Relaxed structures: Ir2CdAl

In Ir2CdAl, a fraction x of the Al atoms was replaced by Ga. Every composition used one cell of 12 atoms with 3 of these sites, and the atoms and the lattice relaxed.

Ir2CdAl (Cmmm), relaxed in r2SCAN:
{"group": "Cmmm", "cell": {"a": 4.262, "b": 4.266, "c": 6.586}, "sites": [["Al", "2c", 0, 0.5, 0.5], ["Cd", "2b", 0, 0.5, 0], ["Ir", "4k", 0, 0, 0.2818]]}

Ir2CdAl (Cmmm), relaxed in PBEsol:
{"group": "Cmmm", "cell": {"a": 4.243, "b": 4.247, "c": 6.566}, "sites": [["Al", "2c", 0, 0.5, 0.5], ["Cd", "2b", 0, 0.5, 0], ["Ir", "4k", 0, 0, 0.2805]]}

Ir2CdAl (Cmmm), relaxed in r2SCAN+SOC:
{"group": "Cmmm", "cell": {"a": 4.252, "b": 4.254, "c": 6.624}, "sites": [["Al", "2c", 0, 0.5, 0.5], ["Cd", "2b", 0, 0.5, 0], ["Ir", "4k", 0, 0, 0.2823]]}

Ir2CdAl (Cmmm), relaxed in HSE06:
{"group": "Cmmm", "cell": {"a": 4.261, "b": 4.265, "c": 6.555}, "sites": [["Al", "2c", 0, 0.5, 0.5], ["Cd", "2b", 0, 0.5, 0], ["Ir", "4k", 0, 0, 0.2827]]}

Ir6Cd3Al2Ga (Cmmm), relaxed in PBEsol:
{"group": "Cmmm", "cell": {"a": 4.254, "b": 12.752, "c": 6.57}, "sites": [["Al", "4j", 0, 0.1677, 0.5], ["Cd", "2b", 0, 0.5, 0], ["Cd", "4i", 0, 0.1667, 0], ["Ga", "2c", 0, 0.5, 0.5], ["Ir", "4k", 0, 0, 0.2807], ["Ir", "8n", 0, 0.3332, 0.2802]]}

Ir6Cd3Al2Ga (Cmmm), relaxed in r2SCAN+SOC:
{"group": "Cmmm", "cell": {"a": 4.263, "b": 12.785, "c": 6.626}, "sites": [["Al", "4j", 0, 0.1677, 0.5], ["Cd", "2b", 0, 0.5, 0], ["Cd", "4i", 0, 0.1666, 0], ["Ga", "2c", 0, 0.5, 0.5], ["Ir", "4k", 0, 0, 0.2824], ["Ir", "8n", 0, 0.3331, 0.282]]}

Ir6Cd3Al2Ga (Cmmm), relaxed in HSE06:
{"group": "Cmmm", "cell": {"a": 4.279, "b": 12.825, "c": 6.543}, "sites": [["Al", "4j", 0, 0.1675, 0.5], ["Cd", "2b", 0, 0.5, 0], ["Cd", "4i", 0, 0.1666, 0], ["Ga", "2c", 0, 0.5, 0.5], ["Ir", "4k", 0, 0, 0.282], ["Ir", "8n", 0, 0.3329, 0.282]]}

Ir6Cd3AlGa2 (Cmmm), relaxed in PBEsol:
{"group": "Cmmm", "cell": {"a": 4.261, "b": 12.775, "c": 6.571}, "sites": [["Al", "2d", 0, 0, 0.5], ["Cd", "2a", 0, 0, 0], ["Cd", "4i", 0, 0.3333, 0], ["Ga", "4j", 0, 0.3344, 0.5], ["Ir", "4l", 0, 0.5, 0.2796], ["Ir", "8n", 0, 0.1666, 0.2805]]}

Ir2CdGa (Cmmm), relaxed in r2SCAN:
{"group": "Cmmm", "cell": {"a": 4.293, "b": 4.296, "c": 6.576}, "sites": [["Cd", "2b", 0, 0.5, 0], ["Ga", "2c", 0, 0.5, 0.5], ["Ir", "4k", 0, 0, 0.281]]}

Ir2CdGa (Cmmm), relaxed in PBEsol:
{"group": "Cmmm", "cell": {"a": 4.267, "b": 4.269, "c": 6.571}, "sites": [["Cd", "2b", 0, 0.5, 0], ["Ga", "2c", 0, 0.5, 0.5], ["Ir", "4k", 0, 0, 0.2801]]}

Ir2CdGa (Cmmm), relaxed in r2SCAN+SOC:
{"group": "Cmmm", "cell": {"a": 4.283, "b": 4.285, "c": 6.617}, "sites": [["Cd", "2b", 0, 0.5, 0], ["Ga", "2c", 0, 0.5, 0.5], ["Ir", "4k", 0, 0, 0.2816]]}
